Orthorhombic TiTaNi5Pt from first principles

TiTaNi5Pt was built from TiTaCo5Pt (Pmm2; itself made from TiCo3 by substitution) by replacing Co by Ni.

How was it computed?
Structure relaxed by r2SCAN in a DFT program. Relaxed separately: PBEsol and the machine-learned potential PET-OMat-S.

Computing times, on virtual CPUs of a shared AMD EPYC server
Method | k-points | One run
r2SCAN | 10×10×5 | 2 min on 1 CPU
PBEsol | 10×10×5 | 72 s on 1 CPU
r2SCAN (second run) | 10×10×5 | 80 s on 1 CPU
PET-OMat-S | n/a | under 1 s on 1 CPU
One run is the wall time to compute the 8-atom cell from scratch, at fixed geometry with those k-points, plus any analysis of its bands, orbitals and charges, which differs between methods.

The properties listed below are for a state with no moment on Ni. The density of states is a broadened average over interpolated bands, and can be 20% or more from the value at the Fermi level itself.

Where are the atoms?
Orthorhombic, Pmm2 (No. 25), with a = 3.673 Å, b = 3.694 Å, c = 7.318 Å
Ti 1a (0, 0, 0.989)
Ni 1d (1/2, 1/2, 0.992), 1b (0, 1/2, 0.752), 1c (1/2, 0, 0.752), 1d (1/2, 1/2, 0.508), 1c (1/2, 0, 0.250)
Ta 1a (0, 0, 0.511)
Pt 1b (0, 1/2, 0.246)

What does the calculation predict?
Property | r2SCAN | PBEsol | PET-OMat-S
Formation energy (eV/atom) | −0.411 | −0.445 | −0.437
Volume per atom (Å³) | 12.41 | 12.27 | 12.69
Bulk modulus (GPa) | 231 | 235 | 203
Density of states at E_F (states/eV per atom) | 1.23 | 1.32 | n/a
Shear modulus (GPa) | 77 | 78 | 82
Debye temperature from elasticity (K) | 367 | 368 | 377
Highest phonon at Γ (cm⁻¹) | n/a | 266 | 252

It has no band gap in r2SCAN, and the states at the Fermi level are mainly Ni d and Ti d.

What is known of its stability?
At 0 K, PBEsol finds no imaginary vibration at the zone centre.